Crystal record: K4Mn3O6 (P-1)

The starting structure is that of K4Ni3O6 (C2/m), with Ni replaced by Mn.

Method
VASP relaxed the atoms and the lattice in PBE+U, with PBE PAW potentials (O, K_sv, Mn_pv), a 520 eV cutoff, Gaussian smearing of 0.05 eV, U = 3.9 eV on Mn d and 4×3×2 k-points along the computed cell's own vectors. r2SCAN was run once at that geometry, with no U, from the same starting spins. The spins are collinear and spin–orbit coupling is left out, so no moment has an orbital part. An atom's moment is the part within a sphere round it, so the atoms' moments needn't add up to the cell's. In a test, such moments on V to Ni lay typically 0.2 to 0.4 μB from measured ordered moments. In a test, a search of spin orders like the one below ended with antiparallel spins for three in four known antiferromagnets, and with parallel ones for seven in eight ferromagnets.

Computing times, on virtual CPUs of a shared Intel Xeon server
Method | k-points | Work | Runs | Total CPU time
PBE+U (VASP) | 4×3×2 | 1 cell of 26 atoms, relaxed | 11 | 10 h
r2SCAN (VASP) | 4×3×2 | 1 cell of 26 atoms, fixed geometry | 1 | 83 min
A total includes any relaxation, mostly from another method's geometry, and further runs for band edges, spin states, other properties or references, whose cells and meshes can differ.

The relaxed crystal lies within 0.1 Å of the higher symmetry C2/m. In a test of crystals so near a higher symmetry, about one in twenty had stopped over 1 meV per atom short of its minimum. The PBE+U formation energy is against the pure elements, each relaxed by the same method but with no U on Mn. It includes the fitted corrections of Wang et al. (2021) that the Materials Project uses: −0.687 eV for each O and −1.668 eV for each Mn. In a test on known compounds, such values lay typically 0.05 eV per atom from measured enthalpies, and over 0.18 in one case of ten. It doesn't show whether the crystal is stable against other compounds.

Results
Property | Method and value
Net spin moment of the 26-atom cell | PBE+U gives 0.00 μB, r2SCAN gives 0.00 μB
Formation energy | PBE+U gives −1.804 eV/atom
Volume | PBE+U gives 19.09 Å³ per atom

In PBE+U the state given has antiparallel spins that cancel, and a gap at the computed k-points. Its spins started with sizes of 5 μB on Mn. The cell was doubled to hold this order. The crystal was first relaxed from a start with parallel spins, and two other patterns of signs were then tried at that geometry. The lower lay 4 meV per atom of Mn below the first state, so it was relaxed in its turn and is the one given. The first had parallel spins, with a net moment of 22.00 μB for this cell. So small a difference leaves the true order open. The relaxation kept the symmetry of the atoms and their starting spins. Any distortions of under 0.02 Å were then averaged out. The crystal started in the space group C2/m and ended in P-1. That change may belong to this one state at 0 K, and need not be seen in a sample.

Structure
The crystal is triclinic (P-1). Its 26-atom cell in JSON:
{"lattice_angstrom": [[-4.7989, 3.1746, -0.0568], [0.0552, -0.0023, -8.1975], [-4.7612, -9.4669, -0.06]], "species": ["O", "O", "O", "O", "O", "O", "O", "O", "O", "O", "O", "O", "K", "K", "K", "K", "K", "K", "K", "K", "Mn", "Mn", "Mn", "Mn", "Mn", "Mn"], "fractional": [[0.1978, 0.158, 0.9307], [0.4923, 0.158, 0.6338], [0.3022, 0.842, 0.5693], [0.0077, 0.842, 0.8662], [0.1027, 0.5003, 0.8995], [0.3973, 0.4997, 0.6005], [0.6978, 0.158, 0.4307], [0.9923, 0.158, 0.1338], [0.8022, 0.842, 0.0693], [0.5077, 0.842, 0.3662], [0.6027, 0.5003, 0.3995], [0.8973, 0.4997, 0.1005], [0.015, 0.6352, 0.6711], [0.485, 0.3648, 0.8289], [0.0244, 0.0948, 0.6746], [0.4756, 0.9052, 0.8254], [0.515, 0.6352, 0.1711], [0.985, 0.3648, 0.3289], [0.5244, 0.0948, 0.1746], [0.9756, 0.9052, 0.3254], [0.0, 0.0, 0.0], [0.5455, 0.3293, 0.5154], [0.9545, 0.6707, 0.9846], [0.5, 0.0, 0.5], [0.0455, 0.3293, 0.0154], [0.4545, 0.6707, 0.4846]]}

Spin moments in μB, in the same order of atoms:
PBE+U: −0.02 0.02 0.02 −0.02 −0.02 0.02 0.02 −0.02 −0.02 0.02 0.02 −0.02 0.00 0.00 0.00 0.00 0.00 0.00 0.00 0.00 3.52 −3.71 3.71 −3.52 3.71 −3.71
r2SCAN: 0.03 −0.03 −0.03 0.03 0.03 −0.03 −0.03 0.03 0.03 −0.03 −0.03 0.03 0.00 0.00 0.00 0.00 0.00 0.00 0.00 0.00 3.34 −3.53 3.53 −3.34 3.53 −3.53